Relaxed structures: Pb2ZrTiO6

In Pb2ZrTiO6, every Ti atom was replaced by Sn or Hf. Each began in the structure of Pb2ZrTiO6, and the atoms and the lattice relaxed within its symmetry.

Pb2ZrHfO6 (P4mm), unstable to distortion according to a learned potential, relaxed in PBE (Quantum ESPRESSO) (doubtful):
{"group": "P4mm", "cell": {"a": 4.161, "c": 8.545}, "sites": [["Hf", "1b", 0.5, 0.5, 0.778], ["O", "1b", 0.5, 0.5, 0.0105], ["O", "1b", 0.5, 0.5, 0.5131], ["O", "2c", 0, 0.5, 0.2444], ["O", "2c", 0, 0.5, 0.7451], ["Pb", "1a", 0, 0, 0.0643], ["Pb", "1a", 0, 0, 0.5658], ["Zr", "1b", 0.5, 0.5, 0.2794]]}

Pb2ZrHfO6 (P4mm), held on the lattice of Pb2ZrTiO6, relaxed in PBE (Quantum ESPRESSO) (doubtful):
{"group": "P4mm", "cell": {"a": 3.988, "c": 9.032}, "sites": [["Hf", "1b", 0.5, 0.5, 0.7905], ["O", "1b", 0.5, 0.5, 0.0069], ["O", "1b", 0.5, 0.5, 0.5107], ["O", "2c", 0, 0.5, 0.239], ["O", "2c", 0, 0.5, 0.7395], ["Pb", "1a", 0, 0, 0.0652], ["Pb", "1a", 0, 0, 0.5667], ["Zr", "1b", 0.5, 0.5, 0.2933]]}
